Relaxed structures: CuInGaO4

In CuInGaO4, every Cu atom was replaced by Mn, Fe or Zn. Each began in the structure of CuInGaO4, and the atoms and the lattice relaxed within its symmetry.

MnInGaO4 (R3m), held on the lattice of CuInGaO4, spin-polarized, relaxed in PBE:
{"group": "R3m", "cell": {"a": 3.426, "c": 24.84}, "sites": [["Ga", "3a", 0, 0, 0.7863], ["In", "3a", 0, 0, 0.0035], ["Mn", "3a", 0, 0, 0.2171], ["O", "3a", 0, 0, 0.1217], ["O", "3a", 0, 0, 0.297], ["O", "3a", 0, 0, 0.7101], ["O", "3a", 0, 0, 0.8644]]}
